Tetragonal LaCu2SnGe from first principles

This crystal was modelled from LaAg2SnGe (I4mm) by replacing Ag by Cu.

Method
The DFT code relaxed the cell in r2SCAN, with the DFT code's soft PAW datasets, plane waves to 500 eV, Gaussian smearing of 0.1 eV. A copy was also relaxed with the hybrid HSE06.

Computing times, on virtual CPUs of a shared Intel Xeon server
Method | k-points | One run
r2SCAN | 8×8×8 | 1.7 min on 1 CPU
r2SCAN+SOC | 8×8×8 | 3.3 min on 1 CPU
HSE06 | 7×7×7 | 1.8 min on 4 CPUs
HISS | 7×7×7 | 1.9 min on 4 CPUs
One run is the wall time to compute the 5-atom cell from scratch, at fixed geometry with those k-points, plus any analysis of its bands, orbitals and charges, which differs between methods.

The plasma energy is the unscreened one, from the bands' slopes on the Fermi surface, which was sampled on a fine grid of its own, and not on the k-mesh. It is not the plasmon's energy, which is shifted by transitions between bands. Among metals that have been measured, Drude fits to optical data mostly come within 10% of such values for simple and noble metals. They are up to about 40% lower for transition metals and their compounds, and lower still for strongly correlated ones. The mean over directions is a root mean square. The product ρλ of resistivity and mean free path follows from the Fermi surface alone, which was sampled on a fine grid of its own, and not on the k-mesh. It assumes one mean free path λ for all electrons, and gives neither ρ nor λ by itself. The smaller it is, the less resistivity a thin film's or wire's surfaces add. As a guide to real films it is rough: among metals that have been measured, fits to resistivity against thickness match it for some, and are larger for most, at times tenfold. The mean over directions is a harmonic one. HSE06 tends to make a metal's bands too wide and its moments too large, so a GGA is often nearer to measurement.

Properties
Method | Formation energy (eV/atom) | Volume per atom (Å³) | Drude plasma energy (mean over directions), in eV | Resistivity times mean free path, ρλ (mean over directions), in 10⁻¹⁶ Ω m²
r2SCAN | −0.530 | 19.88 | 4.91 | 16.6
HSE06 | −0.571 | 20.04 | n/a | n/a

It has no band gap in r2SCAN. It has none in HSE06 or HISS either.

Stability
At 0 K, PBEsol in a DFT program finds it unstable, with imaginary vibration at the zone centre (down to 25i cm⁻¹).

Structure
data_LaCu2SnGe
_symmetry_space_group_name_H-M 'I4mm'
_symmetry_Int_Tables_number 107
_cell_length_a 4.341
_cell_length_b 4.341
_cell_length_c 10.554
_cell_angle_alpha 90
_cell_angle_beta 90
_cell_angle_gamma 90
loop_
_atom_site_label
_atom_site_fract_x
_atom_site_fract_y
_atom_site_fract_z
Ge1 0 0 0.3761
Cu1 0 0.5 0.2675
Sn1 0 0 0.6336
La1 0 0 0.9998